Computed properties of Au2ZnGeS4 (Pmn21)

Au2ZnGeS4 was modelled from Cu2ZnGeS4 (Pmn21) by replacing Cu by Au.

Method
We optimised the atoms and lattice with plane-wave HSE06 in VASP, keeping the symmetry. For comparison we relaxed it with r2SCAN (VASP) and the machine-learned potential PET-OMAD-S.

Computing times, on virtual CPUs of a shared Intel Xeon server
Method | k-points | One run
HSE06 (VASP) | 2×3×3 | not given
r2SCAN (VASP) | 3×4×4 | not given
SCAN (GPAW) | 3×4×4 | 43 min on 8 CPUs
mTASK (VASP) | 3×4×4 | not given
CAM-B3LYP (VASP) | 2×2×2 | not given
PET-OMAD-S | n/a | under 1 s on 1 CPU
One run is the wall time to compute the 16-atom cell from scratch, at fixed geometry with those k-points, plus any analysis of its bands, orbitals and charges, which differs between methods. Semilocal runs correct the energies, forces and stresses of HSE06 (VASP) for a coarse k-mesh, and a single run's time leaves them out.

The formation energy's elemental references include the S8 molecule. The HSE06 k-mesh is coarse, which can put its gap about 0.05 eV off.

Structure
The crystal is orthorhombic (Pmn21). Its primitive cell in extended XYZ format, in Å:
16
Lattice="7.5433 0 0 0 7.3709 0 0 0 6.4928" pbc="T T T"
S 0 4.437 1.153
S 3.772 2.934 4.4
S 0 2.529 4.374
S 3.772 4.842 1.127
S 1.806 1.253 0.692
S 1.965 6.118 3.939
S 5.737 1.253 0.692
S 5.578 6.118 3.939
Au 1.542 5.488 6.145
Au 2.23 1.883 2.898
Au 6.002 5.488 6.145
Au 5.313 1.883 2.898
Zn 0 4.757 3.683
Zn 3.772 2.614 0.436
Ge 0 2.443 0.097
Ge 3.772 4.928 3.343

Stability
At 0 K, PET-OMAD-S finds no imaginary vibration in a supercell of 64 atoms.

Properties
Band gap (eV): HSE06 gives 1.99, r2SCAN gives 1.24
Formation energy (eV/atom): HSE06 gives −0.307, r2SCAN gives −0.323, PET-OMAD-S gives −0.253
Volume per atom (Å³): HSE06 gives 22.56, r2SCAN gives 21.84, PET-OMAD-S gives 20.70
Bulk modulus (GPa): PET-OMAD-S gives 40

CAM-B3LYP typically makes a semiconductor's gap 2.5 eV too wide. The hybrid CAM-B3LYP in the program VASP disagrees on the band gap, giving 4.69 eV. PBEsol in the program Quantum ESPRESSO disagrees on the band gap, giving 0.68 eV.